Relaxed structures: Rb2CaAgF6

One point defect at a time was put into Rb2CaAgF6: F vacancy (next to 2 Ca); Rb vacancy. The perfect cell has 30 atoms. Its lattice was held, and the atoms relaxed.

Rb2CaAgF6 (P4/mmm), relaxed in PBEsol (GPAW):
{"group": "P4/mmm", "cell": {"a": 4.388, "c": 8.816}, "sites": [["Ag", "1c", 0.5, 0.5, 0], ["Ca", "1d", 0.5, 0.5, 0.5], ["F", "2e", 0, 0.5, 0.5], ["F", "2f", 0, 0.5, 0], ["F", "2h", 0.5, 0.5, 0.2471], ["Rb", "2g", 0, 0, 0.2413]]}

A neutral F vacancy (next to 2 Ca) in Rb2CaAgF6 (P4/mmm), 30-atom cell, relaxed in PBEsol (GPAW):
{"group": "P2/m", "cell": {"a": 6.206, "b": 8.816, "c": 9.812, "beta": 108.43}, "sites": [["Ag", "1a", 0, 0, 0], ["Ag", "2m", 0.3331, 0, 0.6619], ["Ca", "1b", 0, 0.5, 0], ["Ca", "2n", 0.3325, 0.5, 0.6795], ["F", "1c", 0, 0, 0.5], ["F", "1f", 0, 0.5, 0.5], ["F", "1g", 0.5, 0, 0.5], ["F", "2i", 0, 0.2502, 0], ["F", "2m", 0.1732, 0, 0.8259], ["F", "2m", 0.342, 0, 0.1694], ["F", "2n", 0.2448, 0.5, 0.8753], ["F", "2n", 0.2896, 0.5, 0.2118], ["F", "4o", 0.3634, 0.2664, 0.6329], ["Rb", "2j", 0.5, 0.2214, 0], ["Rb", "4o", 0.1693, 0.2234, 0.3328]]}

A neutral Rb vacancy in Rb2CaAgF6 (P4/mmm), 30-atom cell, relaxed in PBEsol (GPAW):
{"group": "Cmm2", "cell": {"a": 6.206, "b": 18.617, "c": 8.816}, "sites": [["Ag", "2b", 0, 0.5, 0.9993], ["Ag", "4e", 0, 0.1665, 0.9988], ["Ca", "2b", 0, 0.5, 0.4932], ["Ca", "4e", 0, 0.1648, 0.4956], ["F", "2b", 0, 0.5, 0.2343], ["F", "2b", 0, 0.5, 0.7644], ["F", "4c", 0.25, 0.25, 0.4987], ["F", "4c", 0.25, 0.25, 0.9998], ["F", "4e", 0, 0.1687, 0.7594], ["F", "4e", 0, 0.1739, 0.2378], ["F", "8f", 0.2387, 0.4135, 0.52], ["F", "8f", 0.2419, 0.4131, 0.9916], ["Rb", "2a", 0, 0, 0.7603], ["Rb", "4e", 0, 0.3335, 0.75], ["Rb", "4e", 0, 0.3356, 0.24]]}
